Relaxed structures: Hf2P3I3

Sheets with different numbers of (001) layers were taken from layered Hf2P3I3, stacked as in the bulk. Indices refer to the conventional cell of the ordered crystal (Pm). Each sheet stands free in vacuum, and its atoms and in-plane lattice relaxed.

Hf2P3I3 (Pm), relaxed in PBE+D3(BJ) (VASP):
{"group": "Pm", "cell": {"a": 5.791, "b": 3.794, "c": 9.131, "beta": 97.03}, "sites": [["Hf", "1a", 0.6754, 0, 0.7924], ["Hf", "1b", 0.2946, 0.5, 0.2054], ["I", "1a", 0.2438, 0, 0.946], ["I", "1b", 0.7664, 0.5, 0.0655], ["I", "1b", 0.9443, 0.5, 0.6284], ["P", "1a", 0.1239, 0, 0.3433], ["P", "1a", 0.5013, 0, 0.3575], ["P", "1b", 0.4503, 0.5, 0.6615]]}

A sheet of Hf2P3I3 (Pm), 1 layer, unstable to distortion according to a learned potential, relaxed in PBE+D3(BJ) (VASP):
8
Lattice="5.8541 0 0 0 3.8137 0 0 0 19.6188" pbc="T T F"
I 0.075 1.907 6.549
P 2.978 1.907 6.755
Hf 4.099 0 7.96
I 1.496 0 9.397
I 4.422 1.907 10.447
Hf 1.508 1.907 11.748
P 0.408 0 13.038
P 2.577 0 13.058
